Computed properties of PdS6F2 (C2/m)

This crystal was modelled from NiS6F2 (P-1) by replacing Ni by Pd.

How was it computed?
Structure relaxed by r2SCAN+rVV10 in our DFT code. Also run on that structure: the hybrid HSE06 (our DFT code) and the hybrid DD-r2SCANH+SOC (our DFT code). Relaxed separately: rVV10 (our DFT code).

Computing times, on virtual CPUs of a shared AMD EPYC server
Method | k-points | One run
r2SCAN+rVV10 (our DFT code) | 7×7×7 | 90 s on 1 CPU
rVV10 (our DFT code) | 7×7×7 | 51 s on 1 CPU
mBJ (VASP) | 7×7×7 | not given
HSE06 (our DFT code) | 4×4×4 | 38 s on 2 CPUs
DD-r2SCANH+SOC (our DFT code) | 4×4×4 | 2.5 min on 6 CPUs
PBEsol+DMFT (w2dynamics) | 8×6×6 | not given
One run is the wall time to compute the 9-atom cell from scratch, at fixed geometry with those k-points, plus any analysis of its bands, orbitals and charges, which differs between methods. One run of DD-r2SCANH+SOC (our DFT code) leaves out the run for its permittivity. DMFT's k-points and times are for primitive cells, which can have fewer atoms, and one run covers its bands and all the iterations of its loop.

The formation energy's elemental references include the S8 molecule. DD-r2SCANH is a dielectric-dependent global hybrid on r2SCAN, whose share of exact exchange is 1/ε∞. By the cell's electronic permittivity in r2SCAN, 1/ε∞ is 18.7%.

Where are the atoms?
The crystal is monoclinic (C2/m). Its primitive cell in fractional coordinates:
a, b, c = 4.086, 6.916, 7.349 Å; α, β, γ = 65.47°, 67.61°, 79.28°
F 0.1731 0.8269 0.8269
F 0.8269 0.1731 0.1731
S 0.0811 0.4737 0.2342
S 0.9189 0.5263 0.7658
S 0.2133 0.7448 0.2552
S 0.7867 0.2552 0.7448
S 0.211 0.2342 0.4737
S 0.789 0.7658 0.5263
Pd 0 0 0

Pd has 2 F at 1.95 and 2 S at 2.31 Å.

What does the calculation predict?
Property | Method and value
Band gap (eV) | r2SCAN+rVV10 gives 1.29, HSE06 gives 2.29, rVV10 gives 0.96, DD-r2SCANH+SOC gives 2.69
Formation energy (eV/atom) | r2SCAN+rVV10 gives −0.554, rVV10 gives −0.555
Volume per atom (Å³) | r2SCAN+rVV10 gives 19.40, rVV10 gives 19.93
Bulk modulus (GPa) | rVV10 gives 26
Harmonic-mean electron mass (m_e) | r2SCAN+rVV10 gives 0.980, rVV10 gives 1.078
Harmonic-mean hole mass (m_e) | r2SCAN+rVV10 gives 1.25, rVV10 gives 1.36

In r2SCAN+rVV10 the gap is indirect; the valence edge is mainly S p; the conduction edge is mainly Pd d and S p. Dynamical mean-field theory (PBEsol+DMFT in w2dynamics; U = 5.2 eV and J = 0.7 eV on Pd d; a static U of 12 eV on F p and 3 eV on S p) describes the paramagnet at 600 K. Such results depend on U and J, and a gap is typically 0.6 eV off. The paramagnet is an insulator, whose states are 10% Pd d just below the gap and 51% just above. It has a gap of about 0.9 eV and no large unscreened d moment.

What is known of its stability?
At 0 K, r2SCAN+rVV10 finds no imaginary vibration at the zone centre.